Relaxed structures: SiGe

In SiGe, one Ge atom in 16 (next to 4 Si) was replaced by As, Pb or Bi. All runs used one cell of 32 atoms, in which the atoms and the lattice relaxed.

SiGe (P-3m1), relaxed in PBEsol (GPAW):
{"group": "P-3m1", "cell": {"a": 3.924, "c": 12.85}, "sites": [["Ge", "2c", 0, 0, 0.0956], ["Ge", "2d", "1/3", "2/3", 0.3463], ["Si", "2c", 0, 0, 0.4089], ["Si", "2d", "1/3", "2/3", 0.1578]]}

SiGe (P-3m1), relaxed in LDA (VASP):
{"group": "P-3m1", "cell": {"a": 3.903, "c": 12.783}, "sites": [["Ge", "2c", 0, 0, 0.0956], ["Ge", "2d", "1/3", "2/3", 0.6538], ["Si", "2c", 0, 0, 0.4089], ["Si", "2d", "1/3", "2/3", 0.8422]]}

SiGe (P-3m1), relaxed in PBE (CP2K):
{"group": "P-3m1", "cell": {"a": 3.96, "c": 12.978}, "sites": [["Ge", "2c", 0, 0, 0.096], ["Ge", "2d", "1/3", "2/3", 0.6534], ["Si", "2c", 0, 0, 0.4095], ["Si", "2d", "1/3", "2/3", 0.8418]]}

As substituting for Ge (next to 4 Si) in SiGe (P-3m1), 1 in 16, spin-polarized, relaxed in PBEsol (GPAW):
{"group": "P3m1", "cell": {"a": 7.859, "c": 12.824}, "sites": [["As", "1a", 0, 0, 0.3474], ["Ge", "1b", "1/3", "2/3", 0.0948], ["Ge", "1b", "1/3", "2/3", 0.9034], ["Ge", "1c", "2/3", "1/3", 0.6527], ["Ge", "3d", 0.0034, 0.5017, 0.3445], ["Ge", "3d", 0.1668, 0.3335, 0.6539], ["Ge", "3d", 0.3328, 0.1664, 0.9047], ["Ge", "3d", 0.3343, 0.1672, 0.0973], ["Si", "1a", 0, 0, 0.1571], ["Si", "1b", "1/3", "2/3", 0.4102], ["Si", "1b", "1/3", "2/3", 0.592], ["Si", "1c", "2/3", "1/3", 0.8429], ["Si", "3d", 0.0012, 0.5006, 0.157], ["Si", "3d", 0.1666, 0.3331, 0.8426], ["Si", "3d", 0.332, 0.166, 0.5912], ["Si", "3d", 0.3395, 0.1698, 0.4087]]}

As substituting for Ge (next to 4 Si) in SiGe (P-3m1), 1 in 16, spin-polarized, relaxed in LDA (VASP):
{"group": "P3m1", "cell": {"a": 7.818, "c": 12.751}, "sites": [["As", "1a", 0, 0, 0.3475], ["Ge", "1b", "1/3", "2/3", 0.0948], ["Ge", "1b", "1/3", "2/3", 0.9033], ["Ge", "1c", "2/3", "1/3", 0.6526], ["Ge", "3d", 0.0035, 0.5018, 0.3445], ["Ge", "3d", 0.1667, 0.3334, 0.6539], ["Ge", "3d", 0.3327, 0.1664, 0.9047], ["Ge", "3d", 0.3343, 0.1672, 0.0974], ["Si", "1a", 0, 0, 0.1572], ["Si", "1b", "1/3", "2/3", 0.4101], ["Si", "1b", "1/3", "2/3", 0.5921], ["Si", "1c", "2/3", "1/3", 0.843], ["Si", "3d", 0.0013, 0.5007, 0.1569], ["Si", "3d", 0.1665, 0.333, 0.8426], ["Si", "3d", 0.3319, 0.166, 0.5911], ["Si", "3d", 0.3395, 0.1697, 0.4086]]}

As substituting for Ge (next to 4 Si) in SiGe (P-3m1), 1 in 16, spin-polarized, relaxed in PBE (CP2K):
{"group": "P3m1", "cell": {"a": 7.931, "c": 12.98}, "sites": [["As", "1a", 0, 0, 0.3478], ["Ge", "1b", "1/3", "2/3", 0.0954], ["Ge", "1b", "1/3", "2/3", 0.9032], ["Ge", "1c", "2/3", "1/3", 0.6529], ["Ge", "3d", 0.003, 0.5015, 0.345], ["Ge", "3d", 0.1667, 0.3334, 0.6533], ["Ge", "3d", 0.3326, 0.1663, 0.9043], ["Ge", "3d", 0.3341, 0.167, 0.0974], ["Si", "1a", 0, 0, 0.1576], ["Si", "1b", "1/3", "2/3", 0.4106], ["Si", "1b", "1/3", "2/3", 0.5909], ["Si", "1c", "2/3", "1/3", 0.8427], ["Si", "3d", 0.001, 0.5005, 0.1577], ["Si", "3d", 0.1665, 0.333, 0.8419], ["Si", "3d", 0.3324, 0.1662, 0.5904], ["Si", "3d", 0.3403, 0.1702, 0.4096]]}

Pb substituting for Ge (next to 4 Si) in SiGe (P-3m1), 1 in 16, relaxed in PBEsol (GPAW):
{"group": "P3m1", "cell": {"a": 7.899, "c": 12.932}, "sites": [["Ge", "1b", "1/3", "2/3", 0.0962], ["Ge", "1b", "1/3", "2/3", 0.9047], ["Ge", "1c", "2/3", "1/3", 0.6576], ["Ge", "3d", 0.1668, 0.3336, 0.6537], ["Ge", "3d", 0.3347, 0.1674, 0.9028], ["Ge", "3d", 0.3364, 0.1682, 0.0928], ["Ge", "3d", 0.5002, 0.0004, 0.3465], ["Pb", "1a", 0, 0, 0.3448], ["Si", "1a", 0, 0, 0.1442], ["Si", "1b", "1/3", "2/3", 0.4093], ["Si", "1b", "1/3", "2/3", 0.5912], ["Si", "1c", "2/3", "1/3", 0.8425], ["Si", "3d", 0.1669, 0.3337, 0.8421], ["Si", "3d", 0.3364, 0.1682, 0.5938], ["Si", "3d", 0.3508, 0.1754, 0.4136], ["Si", "3d", 0.5002, 0.0004, 0.1579]]}

Pb substituting for Ge (next to 4 Si) in SiGe (P-3m1), 1 in 16, relaxed in LDA (VASP):
{"group": "P3m1", "cell": {"a": 7.86, "c": 12.872}, "sites": [["Ge", "1b", "1/3", "2/3", 0.0962], ["Ge", "1b", "1/3", "2/3", 0.9047], ["Ge", "1c", "2/3", "1/3", 0.658], ["Ge", "3d", 0.1668, 0.3337, 0.6537], ["Ge", "3d", 0.3349, 0.1674, 0.9027], ["Ge", "3d", 0.3367, 0.1684, 0.0926], ["Ge", "3d", 0.5002, 0.0003, 0.3465], ["Pb", "1a", 0, 0, 0.3446], ["Si", "1a", 0, 0, 0.1428], ["Si", "1b", "1/3", "2/3", 0.4094], ["Si", "1b", "1/3", "2/3", 0.5912], ["Si", "1c", "2/3", "1/3", 0.8426], ["Si", "3d", 0.1669, 0.3337, 0.8421], ["Si", "3d", 0.3366, 0.1683, 0.594], ["Si", "3d", 0.3525, 0.1763, 0.414], ["Si", "3d", 0.5002, 0.0004, 0.1578]]}

Pb substituting for Ge (next to 4 Si) in SiGe (P-3m1), 1 in 16, relaxed in PBE (CP2K):
{"group": "P3m1", "cell": {"a": 7.98, "c": 13.075}, "sites": [["Ge", "1b", "1/3", "2/3", 0.0968], ["Ge", "1b", "1/3", "2/3", 0.9044], ["Ge", "1c", "2/3", "1/3", 0.6576], ["Ge", "3d", 0.1669, 0.3337, 0.6534], ["Ge", "3d", 0.335, 0.1675, 0.9023], ["Ge", "3d", 0.3364, 0.1682, 0.0928], ["Ge", "3d", 0.5005, 0.001, 0.3472], ["Pb", "1a", 0, 0, 0.3453], ["Si", "1a", 0, 0, 0.1436], ["Si", "1b", "1/3", "2/3", 0.4099], ["Si", "1b", "1/3", "2/3", 0.5906], ["Si", "1c", "2/3", "1/3", 0.842], ["Si", "3d", 0.1669, 0.3338, 0.8417], ["Si", "3d", 0.3369, 0.1684, 0.5934], ["Si", "3d", 0.352, 0.176, 0.4144], ["Si", "3d", 0.5003, 0.0006, 0.1582]]}

Bi substituting for Ge (next to 4 Si) in SiGe (P-3m1), 1 in 16, relaxed in PBEsol (GPAW):
{"group": "P3m1", "cell": {"a": 7.925, "c": 12.894}, "sites": [["Bi", "1a", 0, 0, 0.3469], ["Ge", "1b", "1/3", "2/3", 0.0959], ["Ge", "1b", "1/3", "2/3", 0.9039], ["Ge", "1c", "2/3", "1/3", 0.6581], ["Ge", "3d", 0.0028, 0.5014, 0.3443], ["Ge", "3d", 0.1672, 0.3344, 0.6538], ["Ge", "3d", 0.3336, 0.1668, 0.902], ["Ge", "3d", 0.3379, 0.1689, 0.0931], ["Si", "1a", 0, 0, 0.1404], ["Si", "1b", "1/3", "2/3", 0.4101], ["Si", "1b", "1/3", "2/3", 0.5918], ["Si", "1c", "2/3", "1/3", 0.8443], ["Si", "3d", 0.1669, 0.3338, 0.8425], ["Si", "3d", 0.336, 0.168, 0.5957], ["Si", "3d", 0.3617, 0.1808, 0.4152], ["Si", "3d", 0.5001, 0.0003, 0.1562]]}

Bi substituting for Ge (next to 4 Si) in SiGe (P-3m1), 1 in 16, relaxed in LDA (VASP):
{"group": "P3m1", "cell": {"a": 7.884, "c": 12.829}, "sites": [["Bi", "1a", 0, 0, 0.3469], ["Ge", "1b", "1/3", "2/3", 0.0961], ["Ge", "1b", "1/3", "2/3", 0.904], ["Ge", "1c", "2/3", "1/3", 0.6583], ["Ge", "3d", 0.0029, 0.5014, 0.3443], ["Ge", "3d", 0.1672, 0.3344, 0.6537], ["Ge", "3d", 0.3336, 0.1668, 0.902], ["Ge", "3d", 0.3381, 0.169, 0.0931], ["Si", "1a", 0, 0, 0.1397], ["Si", "1b", "1/3", "2/3", 0.4099], ["Si", "1b", "1/3", "2/3", 0.5917], ["Si", "1c", "2/3", "1/3", 0.8444], ["Si", "3d", 0.1669, 0.3338, 0.8425], ["Si", "3d", 0.3361, 0.168, 0.5958], ["Si", "3d", 0.3627, 0.1814, 0.4153], ["Si", "3d", 0.5001, 0.0002, 0.1562]]}

Bi substituting for Ge (next to 4 Si) in SiGe (P-3m1), 1 in 16, relaxed in PBE (CP2K):
{"group": "P3m1", "cell": {"a": 8.004, "c": 13.053}, "sites": [["Bi", "1a", 0, 0, 0.3473], ["Ge", "1b", "1/3", "2/3", 0.0964], ["Ge", "1b", "1/3", "2/3", 0.9036], ["Ge", "1c", "2/3", "1/3", 0.6578], ["Ge", "3d", 0.002, 0.501, 0.3451], ["Ge", "3d", 0.1672, 0.3344, 0.6533], ["Ge", "3d", 0.3338, 0.1669, 0.9016], ["Ge", "3d", 0.3378, 0.1689, 0.0932], ["Si", "1a", 0, 0, 0.1405], ["Si", "1b", "1/3", "2/3", 0.4109], ["Si", "1b", "1/3", "2/3", 0.5911], ["Si", "1c", "2/3", "1/3", 0.8436], ["Si", "3d", 0.1669, 0.3339, 0.842], ["Si", "3d", 0.3363, 0.1681, 0.5949], ["Si", "3d", 0.3623, 0.1811, 0.4159], ["Si", "3d", 0.5003, 0.0005, 0.1569]]}
